Crystal record: CuIn6Sb2 (P-62c)

This crystal was derived from CuIn6Sb2 (P-62m) by rearranging the Cu and Sb atoms into a pattern of space group P-62c.

The geometry is from r2SCAN (VASP, 500 eV cutoff) under symmetry constraints. Values from PBEsol (GPAW) and the machine-learned potential PET-OMAD-S follow a separate relaxation.

Computing times, on virtual CPUs of a shared Intel Xeon server
Method | k-points | One run
r2SCAN (VASP) | 5×5×4 | not given
r2SCAN (GPAW) | 5×5×4 | 9 min on 8 CPUs
PBEsol (GPAW) | 5×5×4 | 4.8 min on 8 CPUs
PET-OMAD-S | n/a | under 1 s on 1 CPU
One run is the wall time to compute the 18-atom cell from scratch, at fixed geometry with those k-points, plus any analysis of its bands, orbitals and charges, which differs between methods.

A machine-learned potential finds that this structure, once disturbed, distorts and gains at least 27 meV per atom. The density of states is a broadened average over interpolated bands, and can be 20% or more from the value at the Fermi level itself.

{"space_group": "P-62c (No. 190)", "abc_angstrom": [7.98, 7.98, 8.491], "angles": [90, 90, 120], "sites": [["Sb", "2a", 0, 0, 0], ["In", "6g", 0, 0.5793, 0], ["In", "6h", 0.3049, 0.0533, 0.25], ["Cu", "2d", 0.6667, 0.3333, 0.25], ["Sb", "2c", 0.3333, 0.6667, 0.25]]}

Property | r2SCAN | PBEsol | PET-OMAD-S
Formation energy (eV/atom) | 0.067 | 0.075 | 0.068
Volume per atom (Å³) | 26.02 | 24.85 | 25.26
Density of states within 0.4 eV of E_F (states/eV per atom) | 0.45 | 0.46 | n/a

It has no band gap in r2SCAN.

At 0 K, PET-OMAD-S finds it unstable, with imaginary vibration at the zone centre (down to 54i cm⁻¹). In r2SCAN another ordering, of space group P-62m, lies 40 meV/atom lower.